Orthorhombic K2O from first principles

This crystal was modelled from Li2O (Pnma) by replacing Li by K.

VASP relaxed the cell in r2SCAN, with PBE PAW potentials (O, K_sv), a 520 eV cutoff, Gaussian smearing of 0.1 eV. That geometry also served for the hybrid HSE06 (VASP). A copy was also relaxed with PBEsol (VASP).

Computing times, on virtual CPUs of a shared Intel Xeon server
Method | k-points | One run
r2SCAN (VASP) | 5×8×4 | 4.1 min on 4 CPUs
PBEsol (VASP) | 5×8×4 | 6.3 min on 1 CPU
LAK (VASP) | 5×8×4 | 17 min on 1 CPU
mTASK (VASP) | 5×8×4 | 59 min on 1 CPU
DD-PBE0 (VASP) | 3×4×2 | 5.3 min on 12 CPUs
HSE06 (VASP) | 3×4×2 | 7 min on 16 CPUs
HSE06+BSE (VASP) | 4×6×3 | 43 min on 16 CPUs
One run is the wall time to compute the 12-atom cell from scratch, at fixed geometry with those k-points, plus any analysis of its bands, orbitals and charges, which differs between methods. One run of DD-PBE0 (VASP) leaves out the run for its permittivity. The time of a method with +BSE in its name includes its semilocal bands and screening, but not the run whose gap it borrows.

Optical values are for the mean permittivity over polarisations, from direct transitions, broadened by 0.1 eV or more, and lack excitons, local fields and phonons. They have a k-mesh of their own (8×12×6), which can leave them a few per cent off. For HSE06 they come from the transitions of r2SCAN, all moved by the difference between the direct gaps, which can jump by a few tenths of an eV where that gap changes its k-point or its bands. The onset of absorption is not the band gap. In tests on known crystals, it was typically 23% too low in PBEsol and 8% too low in r2SCAN, but 9% too high with the hybrid HSE06. In tests on transparent crystals, the index at 589 nm was typically 11% too high in PBEsol and 6% too high in r2SCAN, and 3 or 4% off with the hybrid HSE06.

Band gap (eV): r2SCAN gives 2.89, HSE06 gives 3.67, PBEsol gives 2.26
Formation energy (eV/atom): r2SCAN gives −1.164, PBEsol gives −1.051
Volume per atom (Å³): r2SCAN gives 19.83, PBEsol gives 19.78
Onset of strong absorption (10 per μm), in eV: r2SCAN gives 4.28, HSE06 gives 4.74, PBEsol gives 3.67
Reflectance at 589 nm (%): r2SCAN gives 8.6, HSE06 gives 7.5, PBEsol gives 11.1
Refractive index at 589 nm: r2SCAN gives 1.83, HSE06 gives 1.75, PBEsol gives 2.00

In r2SCAN the gap is direct; the valence edge is mainly O p; the conduction edge is mainly K s. mTASK in the program VASP disagrees on the band gap, giving 6.84 eV. The machine-learned potential MACE-MPA-0 disagrees on the volume per atom, giving 21.77 Å³. Excitons were added by the Bethe-Salpeter equation (HSE06+BSE, in VASP), on r2SCAN bands moved rigidly to the gap of HSE06. The equation's k-mesh and limited bands can put its refractive index 5% off, or 10% near the absorption edge. HSE06's gap is often 1 to 3 eV too narrow in a wide-gap crystal, and about 1 eV in a thin film, which puts the excitons too low by as much, and an index up to 15% too high. In HSE06+BSE, the mean refractive index at 589 nm is 1.98.

At 0 K, PBEsol finds no imaginary vibration at the zone centre.

data_K2O
_symmetry_space_group_name_H-M 'Pnma'
_symmetry_Int_Tables_number 62
_cell_length_a 6.829
_cell_length_b 4.293
_cell_length_c 8.117
_cell_angle_alpha 90
_cell_angle_beta 90
_cell_angle_gamma 90
loop_
_atom_site_label
_atom_site_fract_x
_atom_site_fract_y
_atom_site_fract_z
K1 0.0099 0.25 0.8373
K2 0.1422 0.25 0.4165
O1 0.2465 0.25 0.0978